Relaxed structures: VCoAs

Films of VCoAs with (001) faces were cut to different thicknesses. Each has the bulk's composition, and bare surfaces. Indices refer to the conventional cell of the ordered crystal (Pnma). The in-plane lattice was held at the bulk's, and all atoms relaxed.

VCoAs (Pnma), spin-polarized, relaxed in PBEsol:
{"group": "Pnma", "cell": {"a": 5.91, "b": 3.666, "c": 6.837}, "sites": [["As", "4c", 0.2422, 0.75, 0.6225], ["Co", "4c", 0.1412, 0.25, 0.4405], ["V", "4c", 0.0291, 0.25, 0.821]]}

The (001) surface of VCoAs (Pnma), 3.4 Å film, spin-polarized, relaxed in PBEsol:
6
Lattice="5.9097 0 0 0 3.6664 0 0 0 15.4474" pbc="T T F"
As 4.177 2.75 6.48
V 0.137 0.917 6.971
Co 2.105 2.75 7.672
Co 3.804 0.917 7.775
V 5.773 2.75 8.477
As 1.733 0.917 8.967

The (001) surface of VCoAs (Pnma), 6.8 Å film, spin-polarized, relaxed in PBEsol:
12
Lattice="5.9097 0 0 0 3.6664 0 0 0 18.866" pbc="T T F"
As 4.225 2.75 6.581
V 0.132 0.917 6.824
Co 2.093 2.75 7.45
Co 3.89 0.917 8.05
As 1.663 0.917 8.683
V 5.726 2.75 8.752
V 2.771 2.75 10.114
As 4.618 0.917 10.183
Co 0.935 0.917 10.816
Co 5.048 2.75 11.416
V 3.087 0.917 12.042
As 1.271 2.75 12.285

The (001) surface of VCoAs (Pnma), 10.3 Å film, spin-polarized, relaxed in PBEsol:
18
Lattice="5.9097 0 0 0 3.6664 0 0 0 22.2845" pbc="T T F"
As 4.15 2.75 6.592
V 0.036 0.917 6.838
Co 2.01 2.75 7.422
Co 3.838 0.917 8.108
As 1.582 0.917 8.65
V 5.616 2.75 8.789
V 2.818 2.75 9.934
As 4.503 0.917 10.283
Co 0.844 0.917 10.768
Co 5.066 2.75 11.516
As 1.407 2.75 12.001
V 3.092 0.917 12.35
V 0.294 0.917 13.496
As 4.328 2.75 13.634
Co 2.072 2.75 14.177
Co 3.899 0.917 14.862
V 5.874 2.75 15.447
As 1.759 0.917 15.692

The (001) surface of VCoAs (Pnma), 13.7 Å film, spin-polarized, relaxed in PBEsol (doubtful):
24
Lattice="5.9097 0 0 0 3.6664 0 0 0 25.7031" pbc="T T F"
As 4.192 2.75 6.593
V 0.078 0.917 6.832
Co 2.053 2.75 7.421
Co 3.878 0.917 8.108
As 1.625 0.917 8.646
V 5.655 2.75 8.788
V 2.855 2.75 9.935
As 4.543 0.917 10.278
Co 0.876 0.917 10.767
Co 5.094 2.75 11.546
As 1.449 2.75 11.994
V 3.16 0.917 12.342
V 0.205 0.917 13.361
As 4.403 2.75 13.709
Co 2.139 2.75 14.157
Co 3.831 0.917 14.936
As 1.588 0.917 15.425
V 5.81 2.75 15.768
V 2.7 2.75 16.915
As 4.58 0.917 17.057
Co 0.923 0.917 17.595
Co 5.008 2.75 18.282
V 3.033 0.917 18.871
As 1.237 2.75 19.11
